Relaxed structures: CoGa

Biaxial strain was applied to CoGa in the (111) plane. Positive strain is tensile. The atoms and the rest of the lattice relaxed, so that the only stress is the imposed one.

CoGa (Pm-3m), relaxed in N12-SX (VASP):
{"group": "Pm-3m", "cell": {"a": 2.843}, "sites": [["Co", "1a", 0, 0, 0], ["Ga", "1b", 0.5, 0.5, 0.5]]}

CoGa (Pm-3m), +1% biaxial strain in the (111) plane, relaxed in r2SCAN (our DFT code):
{"group": "R-3m", "cell": {"a": 4.062, "c": 4.896}, "sites": [["Co", "3a", 0, 0, 0], ["Ga", "3b", 0, 0, 0.5]]}

CoGa (Pm-3m), +1% biaxial strain in the (111) plane, relaxed in PBEsol (our DFT code):
{"group": "R-3m", "cell": {"a": 4.056, "c": 4.889}, "sites": [["Co", "3a", 0, 0, 0], ["Ga", "3b", 0, 0, 0.5]]}

CoGa (Pm-3m), +1% biaxial strain in the (111) plane, relaxed in LDA (VASP):
{"group": "R-3m", "cell": {"a": 4.016, "c": 4.841}, "sites": [["Co", "3a", 0, 0, 0], ["Ga", "3b", 0, 0, 0.5]]}

CoGa (Pm-3m), +1% biaxial strain in the (111) plane, relaxed in r2SCAN-L (VASP):
{"group": "R-3m", "cell": {"a": 4.074, "c": 4.911}, "sites": [["Co", "3a", 0, 0, 0], ["Ga", "3b", 0, 0, 0.5]]}

CoGa (Pm-3m), +1% biaxial strain in the (111) plane, relaxed in LAK (VASP):
{"group": "R-3m", "cell": {"a": 4.121, "c": 4.965}, "sites": [["Co", "3a", 0, 0, 0], ["Ga", "3b", 0, 0, 0.5]]}

CoGa (Pm-3m), +1% biaxial strain in the (111) plane, relaxed in N12-SX (VASP):
{"group": "R-3m", "cell": {"a": 4.06, "c": 4.89}, "sites": [["Co", "3a", 0, 0, 0], ["Ga", "3b", 0, 0, 0.5]]}

CoGa (Pm-3m), +1% biaxial strain in the (111) plane, relaxed in HSE06 (our DFT code):
{"group": "R-3m", "cell": {"a": 4.054, "c": 4.883}, "sites": [["Co", "3a", 0, 0, 0], ["Ga", "3b", 0, 0, 0.5]]}

CoGa (Pm-3m), +2% biaxial strain in the (111) plane, relaxed in r2SCAN (our DFT code):
{"group": "R-3m", "cell": {"a": 4.103, "c": 4.87}, "sites": [["Co", "3a", 0, 0, 0], ["Ga", "3b", 0, 0, 0.5]]}

CoGa (Pm-3m), +2% biaxial strain in the (111) plane, relaxed in PBEsol (our DFT code):
{"group": "R-3m", "cell": {"a": 4.096, "c": 4.864}, "sites": [["Co", "3a", 0, 0, 0], ["Ga", "3b", 0, 0, 0.5]]}

CoGa (Pm-3m), +2% biaxial strain in the (111) plane, relaxed in LDA (VASP):
{"group": "R-3m", "cell": {"a": 4.056, "c": 4.814}, "sites": [["Co", "3a", 0, 0, 0], ["Ga", "3b", 0, 0, 0.5]]}

CoGa (Pm-3m), +2% biaxial strain in the (111) plane, relaxed in r2SCAN-L (VASP):
{"group": "R-3m", "cell": {"a": 4.115, "c": 4.884}, "sites": [["Co", "3a", 0, 0, 0], ["Ga", "3b", 0, 0, 0.5]]}

CoGa (Pm-3m), +2% biaxial strain in the (111) plane, relaxed in LAK (VASP):
{"group": "R-3m", "cell": {"a": 4.162, "c": 4.938}, "sites": [["Co", "3a", 0, 0, 0], ["Ga", "3b", 0, 0, 0.5]]}

CoGa (Pm-3m), +2% biaxial strain in the (111) plane, relaxed in N12-SX (VASP):
{"group": "R-3m", "cell": {"a": 4.1, "c": 4.86}, "sites": [["Co", "3a", 0, 0, 0], ["Ga", "3b", 0, 0, 0.5]]}

CoGa (Pm-3m), +2% biaxial strain in the (111) plane, relaxed in HSE06 (our DFT code):
{"group": "R-3m", "cell": {"a": 4.094, "c": 4.856}, "sites": [["Co", "3a", 0, 0, 0], ["Ga", "3b", 0, 0, 0.5]]}

CoGa (Pm-3m), +3% biaxial strain in the (111) plane, relaxed in r2SCAN (our DFT code):
{"group": "R-3m", "cell": {"a": 4.143, "c": 4.847}, "sites": [["Co", "3a", 0, 0, 0], ["Ga", "3b", 0, 0, 0.5]]}

CoGa (Pm-3m), +3% biaxial strain in the (111) plane, relaxed in PBEsol (our DFT code):
{"group": "R-3m", "cell": {"a": 4.137, "c": 4.84}, "sites": [["Co", "3a", 0, 0, 0], ["Ga", "3b", 0, 0, 0.5]]}

CoGa (Pm-3m), +3% biaxial strain in the (111) plane, relaxed in LDA (VASP):
{"group": "R-3m", "cell": {"a": 4.096, "c": 4.79}, "sites": [["Co", "3a", 0, 0, 0], ["Ga", "3b", 0, 0, 0.5]]}

CoGa (Pm-3m), +3% biaxial strain in the (111) plane, relaxed in r2SCAN-L (VASP):
{"group": "R-3m", "cell": {"a": 4.155, "c": 4.862}, "sites": [["Co", "3a", 0, 0, 0], ["Ga", "3b", 0, 0, 0.5]]}

CoGa (Pm-3m), +3% biaxial strain in the (111) plane, relaxed in LAK (VASP):
{"group": "R-3m", "cell": {"a": 4.203, "c": 4.915}, "sites": [["Co", "3a", 0, 0, 0], ["Ga", "3b", 0, 0, 0.5]]}

CoGa (Pm-3m), +3% biaxial strain in the (111) plane, relaxed in N12-SX (VASP):
{"group": "R-3m", "cell": {"a": 4.141, "c": 4.836}, "sites": [["Co", "3a", 0, 0, 0], ["Ga", "3b", 0, 0, 0.5]]}

CoGa (Pm-3m), +3% biaxial strain in the (111) plane, relaxed in HSE06 (our DFT code):
{"group": "R-3m", "cell": {"a": 4.134, "c": 4.832}, "sites": [["Co", "3a", 0, 0, 0], ["Ga", "3b", 0, 0, 0.5]]}

CoGa (Pm-3m), +3% biaxial strain in the (111) plane, other dimensions held, relaxed in r2SCAN (our DFT code):
{"group": "R-3m", "cell": {"a": 4.143, "c": 4.926}, "sites": [["Co", "3a", 0, 0, 0], ["Ga", "3b", 0, 0, 0.5]]}

CoGa (Pm-3m), +3% biaxial strain in the (111) plane, other dimensions held, relaxed in PBEsol (our DFT code):
{"group": "R-3m", "cell": {"a": 4.137, "c": 4.919}, "sites": [["Co", "3a", 0, 0, 0], ["Ga", "3b", 0, 0, 0.5]]}

CoGa (Pm-3m), +3% biaxial strain in the (111) plane, other dimensions held, relaxed in LDA (VASP):
{"group": "R-3m", "cell": {"a": 4.096, "c": 4.87}, "sites": [["Co", "3a", 0, 0, 0], ["Ga", "3b", 0, 0, 0.5]]}

CoGa (Pm-3m), +3% biaxial strain in the (111) plane, other dimensions held, relaxed in r2SCAN-L (VASP):
{"group": "R-3m", "cell": {"a": 4.155, "c": 4.941}, "sites": [["Co", "3a", 0, 0, 0], ["Ga", "3b", 0, 0, 0.5]]}

CoGa (Pm-3m), +3% biaxial strain in the (111) plane, other dimensions held, relaxed in LAK (VASP):
{"group": "R-3m", "cell": {"a": 4.203, "c": 4.998}, "sites": [["Co", "3a", 0, 0, 0], ["Ga", "3b", 0, 0, 0.5]]}

CoGa (Pm-3m), +3% biaxial strain in the (111) plane, other dimensions held, relaxed in N12-SX (VASP):
{"group": "R-3m", "cell": {"a": 4.141, "c": 4.924}, "sites": [["Co", "3a", 0, 0, 0], ["Ga", "3b", 0, 0, 0.5]]}

CoGa (Pm-3m), +3% biaxial strain in the (111) plane, other dimensions held, relaxed in HSE06 (our DFT code):
{"group": "R-3m", "cell": {"a": 4.134, "c": 4.916}, "sites": [["Co", "3a", 0, 0, 0], ["Ga", "3b", 0, 0, 0.5]]}
